Relaxed structures: LiAlPI

The amount of Zn in LiAlPI was varied, by putting it in place of one Li atom in cells of 28 and 16 atoms. In each cell the atoms and the lattice relaxed.

Zn substituting for Li in LiAlPI (R3m), 14.3% Zn, relaxed in LDA (GPAW):
{"group": "R3", "cell": {"a": 11.091, "c": 19.668}, "sites": [["Al", "3a", 0, 0, 0.8163], ["Al", "9b", 0.0497, 0.2378, 0.4853], ["Al", "9b", 0.14, 0.7101, 0.8084], ["I", "3a", 0, 0, 0.4061], ["I", "9b", 0.0475, 0.2386, 0.0674], ["I", "9b", 0.1386, 0.7147, 0.4028], ["Li", "9b", 0.05, 0.2409, 0.9206], ["Li", "9b", 0.1469, 0.7224, 0.2557], ["P", "3a", 0, 0, 0.9254], ["P", "9b", 0.0549, 0.2413, 0.5943], ["P", "9b", 0.151, 0.7118, 0.9184], ["Zn", "3a", 0, 0, 0.2437]]}

Zn substituting for Li in LiAlPI (R3m), 25% Zn, relaxed in LDA (GPAW):
{"group": "R3m", "cell": {"a": 8.362, "c": 19.827}, "sites": [["Al", "3a", 0, 0, 0.5343], ["Al", "9b", 0.0051, 0.5026, 0.5255], ["I", "3a", 0, 0, 0.121], ["I", "9b", 0.1675, 0.335, 0.4501], ["Li", "9b", 0.1679, 0.3359, 0.3031], ["P", "3a", 0, 0, 0.6428], ["P", "9b", 0.0116, 0.5058, 0.6351], ["Zn", "3a", 0, 0, 0.9607]]}
